HfTa2W3 (Cmm2)

HfTa2W3 was modelled from TiTa2W3 (Cmm2; itself made from Ta by substitution) by replacing Ti by Hf.

r2SCAN: meta-GGA DFT, gave the structure
HSE06: hybrid DFT, relaxed for itself

Computing times, on virtual CPUs of a shared AMD EPYC server
Method | k-points | One run
r2SCAN | 14×14×3 | 1.7 min on 1 CPU
r2SCAN+SOC | 14×14×3 | 2.2 min on 2 CPUs
HSE06 | 11×11×3 | 68 s on 6 CPUs
HISS+SOC | 11×11×3 | 3.7 min on 16 CPUs
One run is the wall time to compute the 6-atom cell from scratch, at fixed geometry with those k-points, plus any analysis of its bands, orbitals and charges, which differs between methods.

The plasma energy is the unscreened one, from the bands' slopes on the Fermi surface, which was sampled on a fine grid of its own, and not on the k-mesh. It is not the plasmon's energy, which is shifted by transitions between bands. Among metals that have been measured, Drude fits to optical data mostly come within 10% of such values for simple and noble metals. They are up to about 40% lower for transition metals and their compounds, and lower still for strongly correlated ones. The mean over directions is a root mean square. Spin-orbit coupling can matter with Hf, Ta and W: in tests on metals with 5d elements, it lowered the plasma energy by 5% typically and 17% at most. The product ρλ of resistivity and mean free path follows from the Fermi surface alone, which was sampled on a fine grid of its own, and not on the k-mesh. It assumes one mean free path λ for all electrons, and gives neither ρ nor λ by itself. The smaller it is, the less resistivity a thin film's or wire's surfaces add. As a guide to real films it is rough: among metals that have been measured, fits to resistivity against thickness match it for some, and are larger for most, at times tenfold. The mean over directions is a harmonic one. Spin-orbit coupling can matter with Hf, Ta and W: in tests on W and Pt, it raised ρλ by 10 to 25%. HSE06 tends to make a metal's bands too wide and its moments too large, so a GGA is often nearer to measurement.

The crystal is orthorhombic (Cmm2). Its primitive cell in POSCAR format:
HfTa2W3
1.0
1.6085 -2.3225 0
1.6085 2.3225 0
0 0 13.9331
Hf Ta W
1 2 3
Direct
0.5 0.5 0.51
0.5 0.5 0.1543
0 0 0.3257
0 0 0.9925
0 0 0.681
0.5 0.5 0.8364

Formation energy (eV/atom): r2SCAN gives 0.064, HSE06 gives 0.093
Volume per atom (Å³): r2SCAN gives 17.35, HSE06 gives 17.38
Drude plasma energy (mean over directions), in eV: r2SCAN gives 5.77
Resistivity times mean free path, ρλ (mean over directions), in 10⁻¹⁶ Ω m²: r2SCAN gives 8.45

It has no band gap in r2SCAN, and the states at the Fermi level are mainly Ta d, W d and Hf d. It has none in HSE06 or HISS+SOC either.

At 0 K, the machine-learned potential PET-OMAD-S finds no imaginary vibration in a supercell of 24 atoms. In r2SCAN it is unstable against its elements.